Relaxed structures from a DFT study of Y on Si's site in SiO2 (P3221)

They can include metastable forms and reference structures, such as a clean host or a free molecule. Learned potentials proposed many of the starting structures, and made any amorphous part.

A periodic cell (O108Si53Y, charge +1), relaxed in r2SCAN:
162
Lattice="7.3794 -4.2605 -10.8317 0 8.521 -10.8317 7.3794 4.2605 10.8317" pbc="T T T"
O 5.863 4.978 -19.222
Y 8.342 4.356 -18.853
O 5.991 3.562 -17.203
O 9.174 4.579 -16.686
Si 8.911 6.191 -16.106
O 7.291 2.389 -15.363
O 7.785 6 -14.995
Si 8.526 2.003 -14.419
Si 6.288 6.222 -14.412
Si 11.297 6.214 -14.382
O 5.801 4.803 -13.84
O 10.68 4.86 -13.77
O 8.188 0.61 -13.687
O 8.747 3.152 -13.313
O 6.295 7.336 -13.251
O 11.381 7.303 -13.199
Si 4.87 4.178 -12.676
Si 7.137 0.018 -12.615
Si 9.69 4.266 -12.631
O 3.868 5.321 -12.152
O 6.221 1.161 -11.95
O 8.753 5.432 -12.036
O 3.142 7.751 -11.495
O 8.196 7.95 -11.532
O 7.994 -0.65 -11.43
O 10.573 3.636 -11.436
O 5.779 3.667 -11.436
O 13.143 7.98 -11.332
Si 3.693 6.352 -10.923
Si 8.665 6.553 -10.875
Si 6.21 2.262 -10.761
Si 11.096 2.253 -10.788
Si 13.66 6.565 -10.731
O 5.099 6.624 -10.198
O 10.12 6.765 -10.212
O 7.671 2.359 -10.094
O 2.645 5.665 -9.901
O 12.574 5.964 -9.7
O 7.632 6.062 -9.738
O 7.716 -2.468 -9.633
O 10.163 1.808 -9.553
O 5.183 1.853 -9.586
Si 6.186 -2.122 -9.141
Si 6.176 6.237 -9.066
Si 11.12 6.247 -9.064
Si 3.694 2.088 -9.004
Si 1.334 5.841 -8.997
Si 8.7 1.972 -8.912
O 2.826 9.203 -8.706
O 8.128 9.14 -8.477
O 10.576 4.914 -8.357
O 5.769 4.856 -8.343
O 8.325 0.562 -8.203
O 6.214 -0.977 -8.023
O 6.212 7.41 -7.955
O 11.271 7.438 -7.966
O 3.679 3.308 -7.934
O 8.702 3.14 -7.797
O 1.563 6.663 -7.652
Si 7.171 8.537 -7.323
Si 12.229 8.523 -7.298
Si 7.378 -0.229 -7.176
Si 4.761 4.282 -7.217
Si 9.689 4.258 -7.171
O 13.722 5.257 -6.681
O 6.256 9.685 -6.664
O 11.185 1.053 -6.62
O 8.257 -1.486 -6.512
O 8.82 5.402 -6.457
O 4 5.546 -6.533
O 11.339 9.599 -6.531
O 6.659 0.791 -6.173
O 5.638 3.355 -6.216
O 8.103 7.914 -6.167
O 3.337 -0.673 -6.104
O 0.821 3.542 -6.135
O 10.68 3.577 -6.099
O 3.198 8.34 -5.9
Si 13.49 6.393 -5.567
Si 11.148 2.178 -5.459
Si 3.567 6.697 -5.47
Si 3.851 -2.02 -5.399
Si 1.328 2.204 -5.394
Si 6.288 2.157 -5.358
Si 8.5 6.565 -5.39
O 5.333 -1.813 -4.792
O 2.811 2.435 -4.81
O 12.605 2.365 -4.798
O 12.153 6.043 -4.763
O 10.278 -1.749 -4.71
O 7.677 2.66 -4.71
O 4.897 7.04 -4.629
O 2.434 6.087 -4.525
O 9.761 6.928 -4.467
O 7.309 6.058 -4.439
O 10.105 1.71 -4.311
O 5.256 1.735 -4.189
O 5.353 10.243 -4.229
O 10.215 10.303 -4.235
Si 10.983 6.256 -3.68
Si 8.719 10.524 -3.658
Si 3.778 1.977 -3.598
Si 8.678 1.998 -3.624
Si 13.611 1.996 -3.596
Si 5.984 6.414 -3.61
O 8.088 0.594 -3.08
O 10.556 4.823 -3.07
O 5.471 5.029 -2.968
O 8.206 9.155 -2.98
O 3.267 0.598 -2.935
O 13.189 0.613 -2.882
O 3.763 3.117 -2.456
O 13.571 3.191 -2.503
O 11.421 7.215 -2.468
O 8.696 11.688 -2.532
O 8.783 3.016 -2.382
O 6.239 7.505 -2.444
Si 2.293 -0.032 -1.814
Si 7.214 0.015 -1.844
Si 9.67 4.246 -1.847
Si 4.653 4.286 -1.793
Si 7.268 8.566 -1.807
Si 12.234 -0.006 -1.743
O 11.196 1.115 -1.221
O 6.285 1.158 -1.2
O 8.715 5.381 -1.228
O 1.414 1.132 -1.105
O 3.68 5.363 -1.09
O 6.482 9.789 -1.1
O 5.66 3.658 -0.7
O 10.644 3.68 -0.687
O 8.147 7.857 -0.664
Si 11.093 2.26 -0.094
Si 1.351 2.321 -0.025
Si 6.166 2.276 -0.034
Si 8.634 6.463 -0.027
O 12.584 2.484 0.506
O 7.617 2.545 0.631
O 2.771 2.749 0.578
O 5.214 6.707 0.622
O 10.095 6.702 0.602
O 7.653 11.102 0.975
O 5.133 1.736 1.088
O 10.115 1.774 1.088
O 7.641 5.914 1.128
Si 3.662 1.978 1.731
Si 8.655 2.014 1.746
Si 6.176 6.103 1.777
O 7.991 8.705 2.184
O 5.616 4.697 2.337
O 10.609 4.979 2.535
O 8.803 3.091 2.937
O 3.809 2.955 3.023
O 6.206 7.102 3.057
Si 7.187 8.286 3.538
Si 4.733 4.149 3.584
Si 9.705 4.226 3.636
O 8.712 5.26 4.364
O 5.702 3.628 4.776
Si 6.272 2.242 5.369
O 7.767 2.445 5.943
O 7.725 6.085 6.662

A periodic cell (O108Si53Y, charge +2, atomic moments summing to 0.8 μB), relaxed in r2SCAN:
162
Lattice="7.3794 -4.2605 -10.8317 0 8.521 -10.8317 7.3794 4.2605 10.8317" pbc="T T T"
Y 8.139 4.271 -18.755
O 6.112 3.549 -17.283
O 9.185 4.586 -16.688
Si 8.948 6.224 -16.109
O 7.259 2.372 -15.311
O 7.827 6.005 -15.002
Si 8.54 2.027 -14.408
Si 6.332 6.231 -14.404
Si 11.338 6.221 -14.379
O 5.846 4.807 -13.847
O 10.716 4.862 -13.781
O 8.274 0.625 -13.658
O 8.769 3.182 -13.314
O 6.35 7.334 -13.235
O 11.402 7.311 -13.199
Si 4.903 4.193 -12.686
Si 7.219 0.026 -12.589
Si 9.726 4.283 -12.631
O 3.91 5.354 -12.172
O 8.813 5.467 -12.038
O 6.294 1.167 -11.937
O 3.149 7.776 -11.463
O 8.236 7.98 -11.513
O 8.069 -0.653 -11.383
O 10.604 3.635 -11.44
O 5.798 3.676 -11.44
O 13.143 7.988 -11.315
Si 3.704 6.357 -10.93
Si 8.692 6.574 -10.867
Si 6.246 2.281 -10.758
Si 11.119 2.26 -10.77
Si 13.647 6.57 -10.719
O 5.08 6.629 -10.157
O 10.127 6.788 -10.163
O 7.702 2.404 -10.081
O 2.622 5.662 -9.946
O 7.632 6.07 -9.763
O 12.57 5.953 -9.69
O 7.711 -2.542 -9.606
O 5.212 1.856 -9.595
O 10.183 1.811 -9.537
Si 6.176 -2.131 -9.137
Si 6.195 6.245 -9.059
Si 3.728 2.091 -9
Si 1.342 5.842 -9.012
Si 11.121 6.22 -9.037
Si 8.718 1.98 -8.901
O 2.877 9.203 -8.621
O 8.157 9.164 -8.484
O 10.574 4.878 -8.357
O 13.192 9.222 -8.413
O 5.821 4.867 -8.316
O 8.323 0.551 -8.234
O 6.234 -1.014 -8
O 6.236 7.438 -7.968
O 3.718 3.322 -7.939
O 11.291 7.374 -7.897
O 8.719 3.112 -7.751
O 1.606 6.693 -7.681
Si 12.236 8.489 -7.281
Si 7.205 8.554 -7.332
Si 7.392 -0.221 -7.18
Si 4.798 4.285 -7.21
Si 9.7 4.246 -7.146
O 13.754 5.242 -6.657
O 6.277 9.694 -6.661
O 11.242 1.068 -6.576
O 8.295 -1.462 -6.514
O 4.028 5.563 -6.543
O 11.384 9.54 -6.459
O 8.835 5.402 -6.449
O 6.666 0.801 -6.189
O 5.654 3.367 -6.189
O 8.14 7.923 -6.186
O 3.367 -0.716 -6.11
O 0.86 3.54 -6.115
O 10.707 3.592 -6.072
O 3.19 8.363 -6.086
Si 13.508 6.391 -5.568
Si 3.581 6.717 -5.507
Si 3.891 -2.036 -5.369
Si 1.375 2.201 -5.377
Si 6.314 2.16 -5.351
Si 11.194 2.204 -5.421
Si 8.491 6.569 -5.395
O 5.376 -1.796 -4.781
O 2.854 2.449 -4.789
O 12.65 2.408 -4.761
O 12.113 6.151 -4.838
O 10.332 -1.752 -4.729
O 7.717 2.65 -4.724
O 2.403 6.173 -4.587
O 4.863 7.098 -4.619
O 7.258 6.085 -4.487
O 9.716 6.925 -4.424
O 10.155 1.721 -4.279
O 5.297 1.734 -4.169
O 5.399 10.252 -4.218
O 10.268 10.288 -4.195
Si 10.985 6.286 -3.691
Si 3.817 1.975 -3.579
Si 8.714 2.011 -3.62
Si 13.662 2.002 -3.573
Si 5.964 6.446 -3.618
Si 8.761 10.497 -3.644
O 8.124 0.611 -3.066
O 10.617 4.837 -3.077
O 5.449 5.057 -2.981
O 8.232 9.137 -2.968
O 3.287 0.596 -2.925
O 13.219 0.621 -2.867
O 13.664 3.187 -2.467
O 11.447 7.239 -2.485
O 8.724 11.662 -2.519
O 8.806 3.05 -2.394
O 3.798 3.101 -2.419
O 6.241 7.519 -2.441
Si 9.709 4.269 -1.861
Si 2.309 -0.043 -1.818
Si 7.254 0.026 -1.832
Si 4.675 4.297 -1.788
Si 7.283 8.566 -1.796
Si 12.251 0.004 -1.74
O 11.216 1.129 -1.221
O 6.306 1.158 -1.188
O 8.758 5.411 -1.248
O 1.395 1.107 -1.118
O 3.7 5.352 -1.057
O 6.513 9.804 -1.092
O 5.696 3.674 -0.694
O 10.668 3.696 -0.692
O 8.146 7.859 -0.64
Si 11.123 2.281 -0.101
Si 1.319 2.255 -0.01
Si 6.232 2.296 -0.043
Si 8.657 6.464 -0.023
O 12.626 2.506 0.486
O 7.683 2.56 0.607
O 5.234 6.719 0.638
O 10.112 6.703 0.618
O 2.752 2.554 0.672
O 7.626 11.123 1.025
O 5.211 1.763 1.122
O 10.173 1.797 1.106
O 7.662 5.898 1.122
Si 8.701 2.032 1.744
Si 3.788 2.014 1.805
Si 6.203 6.103 1.779
O 8.017 8.714 2.21
O 5.637 4.696 2.345
O 10.666 4.982 2.555
O 8.827 3.116 2.929
O 3.866 2.964 3.091
O 6.246 7.088 3.071
Si 4.805 4.183 3.635
Si 9.749 4.225 3.642
Si 7.221 8.271 3.561
O 8.769 5.262 4.381
O 5.78 3.645 4.804
Si 6.327 2.24 5.383
O 7.828 2.414 5.942
O 7.77 6.07 6.672

A periodic cell (O108Si53Y, charge +1), relaxed in r2SCAN:
162
Lattice="7.3794 -4.2605 -10.8317 0 8.521 -10.8317 7.3794 4.2605 10.8317" pbc="T T T"
O 5.959 4.907 -19.144
Y 8.586 4.522 -18.81
O 8.682 5.567 -17.106
O 5.758 3.588 -16.976
O 7.461 2.469 -15.458
O 7.729 6.28 -14.807
Si 8.586 1.998 -14.416
Si 11.206 6.286 -14.34
Si 6.208 6.364 -14.319
O 8.204 0.562 -13.792
O 5.726 4.917 -13.785
O 10.587 4.89 -13.809
O 8.756 3.098 -13.253
O 6.133 7.455 -13.123
O 11.462 7.231 -13.045
Si 7.146 0.01 -12.704
Si 4.788 4.238 -12.663
Si 9.658 4.286 -12.631
O 6.259 1.233 -12.155
O 3.789 5.351 -12.057
O 8.702 5.421 -12
O 3.133 7.8 -11.466
O 7.945 -0.61 -11.45
O 5.68 3.669 -11.441
O 10.593 3.717 -11.438
O 8.131 7.918 -11.428
O 13.342 7.987 -11.301
Si 8.716 -1.878 -10.863
Si 6.195 2.243 -10.891
Si 3.772 6.453 -10.884
Si 11.098 2.324 -10.803
Si 8.663 6.524 -10.821
O 7.634 2.444 -10.198
O 5.218 6.724 -10.246
O 10.138 6.724 -10.193
O 5.173 1.618 -9.807
O 2.838 5.83 -9.68
O 7.765 -2.432 -9.601
O 10.117 1.83 -9.624
O 7.677 6.013 -9.645
O 12.63 6.056 -9.605
Si 3.75 1.882 -9.104
Si 6.199 6.245 -9.05
Si 6.26 -2.146 -8.984
Si 8.65 2.054 -9.003
Si 11.145 6.305 -9.01
Si 1.467 5.85 -8.905
O 3.004 9.228 -8.892
O 7.988 9.194 -8.565
O 5.646 4.871 -8.419
O 8.167 0.693 -8.29
O 10.663 4.975 -8.25
O 11.235 7.546 -7.968
O 3.949 2.937 -7.901
O 8.7 3.237 -7.908
O 6.224 7.372 -7.892
O 6.398 -1.123 -7.768
Si 4.845 4.103 -7.255
O 1.642 6.587 -7.344
Si 7.16 8.563 -7.331
Si 9.668 4.292 -7.165
Si 12.217 8.578 -7.241
Si 7.279 0.064 -7.102
O 2.838 7.338 -6.845
O 13.762 5.385 -6.686
O 11.142 1.1 -6.638
O 6.231 9.665 -6.616
O 11.362 9.767 -6.602
O 6.222 1.109 -6.499
O 3.801 5.05 -6.486
O 8.736 5.414 -6.491
O 8.215 7.989 -6.249
O 3.285 -0.564 -6.068
O 5.876 3.621 -6.122
O 0.747 3.588 -6.01
O 10.568 3.573 -6.031
O 8.221 -0.427 -5.894
Si 3.57 6.358 -5.615
Si 13.517 6.431 -5.47
Si 8.571 6.635 -5.453
Si 3.825 -1.928 -5.406
Si 1.318 2.205 -5.397
Si 11.124 2.178 -5.436
Si 6.279 2.261 -5.37
Si 8.718 -1.803 -5.183
O 4.906 7.008 -4.972
O 7.759 2.44 -4.77
O 12.615 2.361 -4.836
O 2.784 2.45 -4.783
O 5.257 -1.687 -4.713
O 9.949 6.876 -4.659
O 10.187 -1.541 -4.549
O 12.364 5.887 -4.503
O 2.568 6.082 -4.414
O 7.39 6.288 -4.414
O 5.233 10.268 -4.252
O 10.155 10.325 -4.299
O 10.191 1.659 -4.22
O 5.269 1.884 -4.173
Si 5.947 6.565 -3.764
Si 11.034 6.233 -3.658
Si 8.69 10.576 -3.666
Si 8.723 1.886 -3.597
Si 13.605 1.942 -3.632
Si 3.785 2.058 -3.578
O 5.431 5.184 -3.108
O 8.15 0.516 -2.973
O 10.506 4.857 -3.018
O 8.197 9.208 -2.971
O 13.16 0.58 -2.89
O 3.319 0.681 -2.878
O 6.1 7.691 -2.593
O 13.6 3.141 -2.542
O 3.777 3.234 -2.474
O 11.322 7.302 -2.489
O 8.734 11.744 -2.543
O 8.784 2.977 -2.406
Si 4.698 4.419 -1.882
Si 2.31 0.028 -1.803
Si 7.196 0.032 -1.754
Si 9.68 4.172 -1.815
Si 7.24 8.575 -1.838
Si 12.325 -0.049 -1.663
O 6.373 1.285 -1.183
O 1.409 1.182 -1.105
O 8.714 5.241 -1.11
O 3.738 5.472 -1.136
O 11.333 1.055 -1.039
O 6.602 9.766 -0.949
O 5.779 3.818 -0.837
O 8.116 7.728 -0.787
O 10.716 3.601 -0.712
Si 6.258 2.464 -0.091
Si 11.156 2.247 0.027
Si 8.629 6.415 -0.014
Si 6.38 10.844 0.214
O 2.762 2.853 0.526
O 7.692 2.722 0.613
O 10.08 6.72 0.637
O 5.195 6.79 0.647
O 12.591 2.537 0.737
O 5.201 1.986 1.027
O 10.098 1.797 1.153
O 7.622 5.984 1.172
O 7.759 11.092 1.159
Si 3.713 2.097 1.638
Si 8.622 2.065 1.76
Si 6.153 6.184 1.801
O 8.139 8.751 2.341
O 5.6 4.784 2.365
O 10.564 4.77 2.356
O 3.767 3.025 2.972
O 8.732 3.053 3.036
O 6.196 7.22 3.054
Si 4.691 4.196 3.575
Si 9.679 4.23 3.599
Si 7.182 8.347 3.622
O 8.758 5.394 4.228
O 5.649 3.64 4.756
Si 6.196 2.26 5.384
O 7.673 2.499 5.993
O 7.711 5.965 6.611

A periodic cell (O108Si53Y, charge +1), relaxed in r2SCAN:
162
Lattice="7.3794 -4.2605 -10.8317 0 8.521 -10.8317 7.3794 4.2605 10.8317" pbc="T T T"
O 6.029 5.031 -18.804
Y 8.076 4.193 -17.343
O 5.721 3.522 -16.878
O 7.535 2.483 -15.598
O 7.662 5.988 -15.356
Si 8.738 2.11 -14.529
Si 6.265 6.256 -14.523
Si 11.111 6.468 -14.385
O 5.756 4.835 -13.946
O 8.47 0.682 -13.836
O 10.565 5.049 -13.838
O 8.771 3.231 -13.382
O 6.41 7.29 -13.306
O 11.264 7.493 -13.152
Si 4.9 4.235 -12.699
Si 9.694 4.355 -12.668
Si 7.601 -0.01 -12.617
O 3.986 5.366 -12.022
O 8.727 5.434 -11.972
O 6.632 1.1 -11.949
O 5.919 3.629 -11.612
O 8.569 -0.648 -11.472
O 10.641 3.677 -11.549
O 3.322 7.821 -11.456
O 8.187 7.944 -11.469
O 13.152 7.93 -11.369
Si 6.35 2.271 -10.863
Si 11.138 2.299 -10.866
Si 3.837 6.434 -10.814
Si 8.725 6.573 -10.82
Si 8.7 -2.075 -10.682
O 10.225 6.757 -10.25
O 7.718 2.595 -10.089
O 5.276 6.698 -10.132
O 7.346 -2.301 -9.849
O 5.202 1.816 -9.822
O 2.81 5.861 -9.705
O 12.686 5.975 -9.684
O 10.182 1.863 -9.641
O 7.78 6.112 -9.595
Si 3.787 2.061 -9.079
Si 1.313 6.065 -9.123
Si 11.227 6.288 -9.081
Si 8.744 2.092 -8.959
Si 6.303 6.257 -8.968
Si 6.144 -2.079 -8.838
O 8.234 0.716 -8.289
O 5.873 4.831 -8.345
O 10.703 4.978 -8.316
O 8.109 9.127 -8.298
O 1.193 7.139 -7.956
O 11.343 7.517 -8.022
O 3.885 3.197 -7.922
O 8.834 3.203 -7.799
O 6.293 7.342 -7.763
O 3.72 8.672 -7.838
O 6.322 -0.931 -7.731
Si 4.78 4.355 -7.256
Si 9.776 4.333 -7.16
Si 12.179 8.56 -7.168
Si 7.206 0.272 -7.126
Si 7.187 8.526 -7.128
O 8.86 -2.426 -6.788
O 3.866 5.643 -6.839
O 6.244 1.481 -6.666
O 13.666 5.317 -6.639
O 11.259 1.126 -6.454
O 8.825 5.467 -6.529
O 11.211 9.635 -6.503
O 6.256 9.687 -6.507
O 3.315 8.326 -6.439
O 3.222 -0.624 -6.091
O 0.771 3.613 -6.104
O 10.722 3.682 -6.023
O 5.514 3.835 -5.905
O 8.123 7.937 -5.95
O 8.01 -0.168 -5.781
Si 3.83 6.822 -5.753
Si 1.303 2.208 -5.504
Si 3.742 -1.966 -5.382
Si 8.706 -1.583 -5.441
Si 6.143 2.444 -5.362
Si 13.473 6.314 -5.41
Si 11.155 2.288 -5.324
Si 8.635 6.538 -5.343
O 5.181 6.864 -4.875
O 5.215 -1.703 -4.781
O 2.751 2.436 -4.843
O 7.594 2.674 -4.697
O 2.624 6.558 -4.691
O 10.055 -1.402 -4.593
O 12.574 2.535 -4.591
O 10.065 6.793 -4.638
O 12.471 5.829 -4.289
O 7.576 5.964 -4.268
O 5.139 10.462 -4.277
O 5.19 1.78 -4.233
O 10.051 1.853 -4.229
O 10.157 10.302 -4.202
Si 6.111 6.268 -3.664
Si 3.706 1.972 -3.625
Si 13.708 2.001 -3.567
Si 8.598 2.079 -3.572
Si 11.078 6.199 -3.539
Si 8.694 10.493 -3.543
O 5.549 4.913 -2.982
O 3.209 0.599 -2.94
O 13.228 0.625 -2.883
O 8.055 0.697 -2.946
O 10.55 4.835 -2.896
O 8.193 9.089 -2.926
O 3.689 3.135 -2.503
O 6.207 7.398 -2.517
O 14.028 3.124 -2.443
O 11.332 7.31 -2.411
O 8.758 11.6 -2.369
O 8.684 3.109 -2.327
Si 7.195 -0.002 -1.775
Si 4.639 4.237 -1.813
Si 7.156 8.504 -1.829
Si 2.343 -0.055 -1.731
Si 12.269 0.077 -1.71
Si 9.615 4.261 -1.709
O 6.19 9.685 -1.287
O 3.735 5.41 -1.168
O 6.157 1.016 -1.074
O 11.434 1.311 -1.118
O 8.685 5.436 -1.136
O 1.445 1.064 -1.002
O 5.462 3.505 -0.627
O 8.002 7.881 -0.6
O 10.559 3.694 -0.521
Si 6.268 10.731 -0.061
Si 8.606 6.534 0.047
Si 5.971 2.138 0.086
Si 11.013 2.273 0.095
O 7.782 10.814 0.459
O 5.242 6.753 0.566
O 10.071 6.803 0.664
O 7.379 2.485 0.78
O 9.819 1.581 0.909
O 2.509 2.051 1.231
O 12.203 2.483 1.154
O 7.639 5.955 1.208
O 4.998 1.569 1.258
Si 8.527 1.96 1.775
Si 6.153 6.188 1.782
Si 3.719 1.713 2.256
O 8.116 8.917 2.299
O 5.528 4.821 2.369
O 10.718 4.931 2.438
O 8.841 3.114 2.854
O 6.205 7.262 2.996
O 3.916 2.95 3.268
Si 9.732 4.267 3.527
Si 7.207 8.406 3.527
Si 4.793 4.242 3.689
O 8.755 5.397 4.128
O 5.895 3.752 4.765
Si 6.245 2.333 5.449
O 7.693 2.469 6.129
O 7.682 5.932 6.466

A periodic cell (O48Si23Y, charge +2, atomic moments summing to 0.9 μB), relaxed in r2SCAN:
72
Lattice="-4.9196 -8.521 0 -9.8392 0 0 0 0 -10.8317" pbc="T T T"
Si -10.958 -2.23 -10.741
Si -6.134 -1.975 -10.719
O -7.011 -5.608 -10.42
O -11.993 -5.93 -10.228
O -4.664 -1.871 -10.074
O -9.628 -1.619 -9.993
O -9.438 -6.172 -9.751
O -4.647 -6.545 -9.713
O -2.175 -2.437 -9.53
O -7.148 -2.194 -9.454
Si -6.138 -6.218 -9.209
Si -10.9 -6.186 -9.084
Si -3.638 -2.229 -8.903
Si -8.568 -1.882 -8.815
O -6.754 -7.606 -8.614
O -11.147 -7.559 -8.3
O -6.152 -5.132 -8.005
O -10.887 -4.961 -8.012
O -4.067 -3.502 -8.027
O -9.041 -3.017 -7.822
O -3.63 -0.942 -7.848
O -8.918 -0.317 -7.835
Si -7.45 -8.342 -7.389
Si -4.915 -4.546 -7.157
Si -10.053 -4.007 -7.044
O -3.959 -5.817 -6.809
O -13.172 -8.402 -6.732
O -6.57 -1.836 -6.673
Y -10.561 -8.474 -6.553
O -8.464 -7.331 -6.581
O -1.482 -0.454 -6.345
O -11.102 -3.096 -6.24
O -9.136 -4.844 -6
Si -13.56 -6.925 -5.721
O -5.419 -3.993 -5.727
Si -8.563 -6.197 -5.386
Si -1.231 -1.741 -5.37
Si -6.155 -2.607 -5.347
O -12.042 -6.859 -5.135
O -7.164 -6.052 -4.675
O -4.997 -1.563 -4.726
O -9.611 -1.494 -4.717
O -4.756 -7.004 -4.52
O -9.68 -6.906 -4.432
O -2.408 -1.896 -4.3
O -7.307 -2.758 -4.236
Si -11.13 -6.694 -3.721
Si -6.046 -6.527 -3.607
Si -8.69 -2.222 -3.585
Si -3.85 -1.883 -3.592
O -9.521 -3.489 -3.079
O -11.512 -7.995 -2.9
O -4.206 -3.28 -2.899
O -6.547 -7.793 -2.77
O -11.222 -5.371 -2.806
O -5.765 -5.299 -2.629
O -3.808 -0.724 -2.488
O -8.438 -1.204 -2.364
Si -10.133 -4.453 -1.961
Si -5.055 -4.114 -1.798
Si -2.543 -0.087 -1.712
Si -7.549 -0.029 -1.715
O -8.96 -5.424 -1.432
O -13.395 -7.356 -1.149
O -6.111 -3.15 -1.014
O -1.618 -1.202 -1.024
O -4.038 -4.766 -0.733
O -10.69 -3.625 -0.69
O -8.107 -7.722 -0.556
O -6.587 -0.587 -0.556
Si -8.411 -6.209 -0.141
Si -3.596 -6.159 -0.052

A periodic cell (O48Si23Y, charge +1, atomic moments summing to 1.7 μB), relaxed in r2SCAN:
72
Lattice="-4.9196 -8.521 0 -9.8392 0 0 0 0 -10.8317" pbc="T T T"
Si -8.492 -6.34 -10.809
Si -10.892 -1.968 -10.781
Si -6.157 -1.971 -10.79
O -11.911 -5.936 -10.254
O -7.054 -6.044 -10.129
O -4.71 -1.708 -10.141
O -2.2 -2.505 -9.796
O -9.552 -1.723 -9.835
O -9.502 -6.894 -9.676
O -7.117 -2.683 -9.684
O -4.5 -6.63 -9.607
Si -10.992 -6.663 -9.109
Si -3.605 -2.207 -9.081
Si -6.002 -6.363 -8.995
Si -8.528 -2.687 -8.936
O -11.753 -8.066 -8.787
O -9.213 -4.105 -8.613
O -4.033 -3.578 -8.357
O -6.288 -7.827 -8.31
O -3.421 -1.016 -8.002
Y -13.736 -8.405 -7.866
O -10.956 -5.77 -7.758
O -5.919 -5.281 -7.823
O -8.459 -1.966 -7.466
Si -10.03 -4.544 -7.253
Si -2.437 -0.007 -7.252
Si -4.962 -4.143 -7.165
O -10.932 -3.346 -6.662
O -5.936 -2.987 -6.64
O -8.227 -7.436 -6.488
O -6.887 -0.607 -6.43
O -13.725 -7.15 -6.316
O -1.397 -0.791 -6.307
O -8.993 -4.981 -6.101
O -4.071 -4.63 -5.919
Si -11.045 -2.204 -5.522
Si -6.169 -1.854 -5.545
Si -8.423 -6.29 -5.358
Si -3.608 -6.03 -5.233
O -11.905 -5.94 -4.75
O -4.796 -1.457 -4.782
O -6.991 -5.958 -4.702
O -2.435 -2.525 -4.554
O -9.738 -1.995 -4.639
O -7.179 -2.321 -4.399
O -9.467 -6.789 -4.23
O -4.488 -6.384 -3.921
Si -3.757 -2.153 -3.723
Si -10.92 -6.474 -3.585
Si -8.562 -2.246 -3.589
Si -6.031 -6.402 -3.476
O -4.341 -3.515 -3.071
O -6.476 -7.862 -2.959
O -11.484 -7.826 -2.895
O -8.791 -3.659 -2.854
O -10.807 -5.322 -2.452
O -3.397 -1.147 -2.509
O -8.511 -1.044 -2.506
O -6.143 -5.331 -2.271
Si -12.494 -8.457 -1.802
Si -9.816 -4.258 -1.763
Si -5.135 -4.157 -1.816
Si -2.481 -0.015 -1.823
O -6.04 -3.004 -1.176
O -8.366 -7.433 -1.149
O -13.419 -7.299 -1.146
O -10.648 -3.043 -1.111
O -4.115 -4.755 -0.683
O -8.988 -4.942 -0.572
O -6.761 -0.604 -0.565
O -1.518 -0.589 -0.64
Si -3.552 -6.122 -0.05

A periodic cell (O48Si23Y, charge +2, net moment 1 μB), relaxed in HSE06:
72
Lattice="-4.9196 -8.521 0 -9.8392 0 0 0 0 -10.8317" pbc="T T T"
Si -1.122 -1.914 -10.754
O -7.112 -6.133 -10.173
O -11.965 -5.94 -10.201
O -7.425 -2.846 -10.124
O -2.383 -2.48 -9.946
O -4.979 -1.871 -9.897
O -9.563 -6.928 -9.682
O -9.739 -1.619 -9.67
O -4.572 -6.581 -9.56
Si -11.002 -6.587 -9.088
Si -6.071 -6.189 -8.998
Si -8.567 -2.665 -9.022
Si -3.664 -2.176 -9.035
O -11.95 -7.935 -8.811
O -9.285 -4.045 -8.61
O -6.317 -7.53 -8.069
O -3.836 -3.462 -8.079
O -3.351 -0.86 -8.135
O -6.025 -4.905 -8.05
Y -9.081 -0.029 -7.955
O -10.947 -5.768 -7.717
O -8.14 -1.832 -7.737
Si -7.334 -8.507 -7.201
Si -9.961 -4.57 -7.229
Si -4.922 -4.147 -7.112
O -10.8 -3.438 -6.466
O -1.192 -0.864 -6.526
O -4.117 -5.395 -6.349
O -8.838 -5.149 -6.25
O -5.681 -2.938 -6.333
O -8.22 -7.705 -6.163
O -12.913 -8.024 -5.99
O -6.631 -0.066 -6.037
Si -1.315 -2.195 -5.524
Si -6.318 -1.715 -5.441
Si -13.231 -6.415 -5.304
Si -8.358 -6.339 -5.292
O -2.83 -2.268 -5.005
O -6.891 -5.95 -4.755
O -11.831 -5.913 -4.761
O -7.676 -2.223 -4.799
O -10.191 -1.974 -4.277
O -5.182 -1.418 -4.332
O -4.466 -6.79 -4.185
O -9.39 -6.623 -4.095
Si -3.845 -2.128 -3.746
Si -5.938 -6.492 -3.571
Si -8.736 -2.16 -3.6
Si -10.867 -6.345 -3.519
O -4.122 -3.622 -3.169
O -6.526 -7.863 -3
O -11.459 -7.643 -2.786
O -8.715 -3.561 -2.803
O -8.445 -0.934 -2.606
O -10.863 -5.09 -2.515
O -3.257 -1.268 -2.523
O -5.872 -5.405 -2.395
Si -4.956 -4.183 -1.899
Si -12.456 -8.416 -1.787
Si -9.77 -4.187 -1.754
Si -2.468 -0.047 -1.846
O -5.833 -2.976 -1.329
O -8.438 -7.559 -1.153
O -13.442 -7.349 -1.059
O -10.508 -2.987 -0.998
O -9.022 -5.062 -0.652
O -4.053 -4.759 -0.671
O -1.483 -0.535 -0.654
O -6.71 -0.642 -0.621
Si -6.226 -2.075 -0.063
Si -8.545 -6.435 -0.019
Si -3.598 -6.141 -0.013
